Computed properties of Zr2WVN4 (Cm)

Zr2WVN4 was built from Zr2WMoN4 (Cm; itself made from MoN by substitution) by replacing Mo by V.

r2SCAN: meta-GGA DFT (VASP), gave the structure
PBEsol: plane-wave DFT (VASP), relaxed for itself
PET-OMAD-S: machine-learned potential, relaxed for itself

Computing times, on virtual CPUs of a shared Intel Xeon server
Method | k-points | One run
r2SCAN (VASP) | 14×9×14 | not given
r2SCAN (GPAW) | 14×9×14 | 53 min on 8 CPUs
PBEsol (VASP) | 14×9×14 | not given
r2SCAN+rVV10 (VASP) | 14×9×14 | not given
PET-OMAD-S | n/a | under 1 s on 1 CPU
One run is the wall time to compute the 8-atom cell from scratch, at fixed geometry with those k-points, plus any analysis of its bands, orbitals and charges, which differs between methods.

The density of states is a broadened average over interpolated bands, and can be 20% or more from the value at the Fermi level itself.

The crystal is monoclinic (Cm). Its primitive cell in POSCAR format:
Zr2WVN4
1.0
0.6757 -2.8927 0
-1.9892 -0.4647 -4.7408
3.7418 2.3994 -4.6684
N Zr V W
4 2 1 1
Direct
0.6286 0.712 0.2573
0.3745 0.3117 0.749
0.117 0.2213 0.234
0.8817 0.7675 0.7635
0.0016 0.9966 0.0031
0.7452 0.2461 0.4904
0.4977 0.4925 0.9954
0.2537 0.7524 0.5074

Formation energy (eV/atom): r2SCAN gives −1.121, PBEsol gives −1.155, PET-OMAD-S gives −1.150
Volume per atom (Å³): r2SCAN gives 10.92, PBEsol gives 10.69, PET-OMAD-S gives 10.68
Bulk modulus (GPa): PET-OMAD-S gives 272
Density of states at E_F (states/eV per atom): r2SCAN gives 0.39, PBEsol gives 0.40

It has no band gap in r2SCAN.

At 0 K, PET-OMAD-S finds it unstable, with imaginary vibration in a supercell of 32 atoms (down to 42i cm⁻¹).